Triclinic WSeCl4 from first principles

This crystal was modelled from WSCl4 (P-1) by replacing S by Se.

Method
Structure relaxed by r2SCAN+D3(BJ) in our DFT code. Relaxed separately: the hybrid HSE06+D3(BJ) (our DFT code), rVV10 (our DFT code) and the machine-learned potential PET-OMAD-S+D3(BJ).

Computing times, on virtual CPUs of a shared AMD EPYC server
Method | k-points | One run
r2SCAN+D3(BJ) (our DFT code) | 5×4×4 | 2.1 min on 1 CPU
rVV10 (our DFT code) | 5×4×4 | 74 s on 1 CPU
r2SCAN+D3(BJ)-ATM (our DFT code) | 5×4×4 | 83 s on 1 CPU
DD-r2SCANH (VASP) | 3×2×2 | not given
HSE06+D3(BJ) (our DFT code) | 3×3×3 | 72 s on 2 CPUs
PET-OMAD-S+D3(BJ) | n/a | under 1 s on 1 CPU
One run is the wall time to compute the 12-atom cell from scratch, at fixed geometry with those k-points, plus any analysis of its bands, orbitals and charges, which differs between methods. One run of DD-r2SCANH (VASP) leaves out the run for its permittivity. Semilocal runs correct the energies, forces and stresses of HSE06+D3(BJ) (our DFT code) for a coarse k-mesh, and a single run's time leaves them out.

Spin-orbit coupling is left out of the properties listed below, though the crystal holds W. HSE06+D3(BJ) (our DFT code): In tests on layered crystals, this functional made a layer's own lattice about 1% too small, and put the layers about 3% too close. The HSE06+D3(BJ) k-mesh is coarse, which can put its gap about 0.05 eV off.

Structure
Triclinic, P-1 (No. 2), with a = 6.101 Å, b = 6.985 Å, c = 8.254 Å, α = 76.1°, β = 69.3°, γ = 85.2°
Se 2i (0.317, 0.541, 0.200)
Cl 2i (0.074, 0.227, 0.033), 2i (0.123, 0.156, 0.579), 2i (0.752, 0.344, 0.395), 2i (0.445, 0.041, 0.218)
W 2i (0.136, 0.253, 0.284)

W has 4 Cl at 2.28 to 2.34 and 1 Se at 2.21 Å.

Properties
Property | r2SCAN+D3(BJ) | HSE06+D3(BJ) | rVV10 | PET-OMAD-S+D3(BJ)
Band gap (eV) | 1.63 | 2.28 | 1.23 | n/a
Formation energy (eV/atom) | −0.966 | −0.811 | −0.935 | n/a
Volume per atom (Å³) | 26.62 | 25.54 | 26.28 | 23.57
Bulk modulus (GPa) | n/a | 12 | 14 | 17
Harmonic-mean electron mass (m_e) | n/a | 2.836 | n/a | n/a
Shear modulus (GPa) | n/a | 7 | 7 | 10
Highest TO phonon at Γ (cm⁻¹) | 389 | 398 | 367 | 388

In r2SCAN+D3(BJ) the gap is direct; the valence edge is mainly Se p and Cl p; the conduction edge is mainly W d and Cl p. The hybrid DD-r2SCANH in the program VASP disagrees on the band gap, giving 3.07 eV.

Stability
At 0 K, r2SCAN+D3(BJ) finds no imaginary vibration at the zone centre.